Crystal record: Ca2MgSi2S7 (P-421m)

This crystal was derived from Ca2MgSi2O7 (P-421m) by replacing O by S.

The geometry is from r2SCAN (VASP, 520 eV cutoff) under symmetry constraints. Single-point runs followed with the hybrid HSE06 (VASP) and the hybrid DD-PBE0 (VASP). Values from PBEsol (VASP) follow a separate relaxation.

Computing times, on virtual CPUs of a shared Intel Xeon server
Method | k-points | One run
r2SCAN (VASP) | 2×2×3 | 5.2 min on 2 CPUs
PBEsol (VASP) | 2×2×3 | 5.2 min on 1 CPU
HSE06 (VASP) | 1×1×2 | 3.6 min on 2 CPUs
DD-PBE0 (VASP) | 1×1×2 | 2.9 min on 2 CPUs
One run is the wall time to compute the 24-atom cell from scratch, at fixed geometry with those k-points, plus any analysis of its bands, orbitals and charges, which differs between methods. One run of DD-PBE0 (VASP) leaves out the run for its permittivity.

The formation energy's elemental references include the S8 molecule. Optical values are for the mean permittivity over polarisations, from direct transitions, broadened by 0.1 eV or more, and lack excitons, local fields and phonons. They have a k-mesh of their own (4×4×4), which can leave them a few per cent off. For HSE06 and DD-PBE0 they come from the transitions of r2SCAN, all moved by the difference between the direct gaps, which can jump by a few tenths of an eV where that gap changes its k-point or its bands. The onset of absorption is not the band gap. In tests on known crystals, it was typically 23% too low in PBEsol and 8% too low in r2SCAN, but 9% too high with the hybrid HSE06. In tests on transparent crystals, the index at 589 nm was typically 11% too high in PBEsol and 6% too high in r2SCAN, and 3 or 4% off with the hybrid HSE06. In tests on known crystals, the index and extinction at 193 nm were typically 0.1 off, and at times 0.6. A method whose gap is too narrow can find absorption in a crystal that is really transparent at that wavelength. DD-PBE0 is a dielectric-dependent global hybrid on PBE, whose share of exact exchange is 1/ε∞. By the cell's electronic permittivity in PBEsol, 1/ε∞ is 21.1%.

{"space_group": "P-421m (No. 113)", "abc_angstrom": [9.601, 9.601, 6.119], "angles": [90, 90, 90], "sites": [["S", "2c", 0, 0.5, 0.2294], ["S", "4e", 0.643, 0.143, 0.2538], ["S", "8f", 0.0809, 0.1727, 0.2549], ["Mg", "2a", 0, 0, 0], ["Si", "4e", 0.1464, 0.3536, 0.0829], ["Ca", "4e", 0.3396, 0.1604, 0.4803]]}

Ca has 8 S at 2.81 to 3.25 Å; Mg has 4 S at 2.41 Å; Si has 4 S at 2.06 to 2.18 Å.

Property | r2SCAN | HSE06 | PBEsol | DD-PBE0
Band gap (eV) | 3.46 | 4.15 | 2.97 | 4.61
Formation energy (eV/atom) | −1.475 | n/a | −1.296 | n/a
Volume per atom (Å³) | 23.50 | n/a | 22.92 | n/a
Onset of strong absorption (10 per μm), in eV | 4.41 | 5.05 | 3.85 | 5.48
Reflectance at 589 nm (%) | 15.1 | 13.6 | 18.2 | 12.8
Refractive index at 589 nm | 2.27 | 2.17 | 2.49 | 2.11
Extinction coefficient at 193 nm | 1.64 | 1.37 | 1.79 | 0.80
Harmonic-mean electron mass (m_e) | 0.611 | n/a | 0.586 | n/a

In r2SCAN the gap is indirect; the valence edge is mainly S p.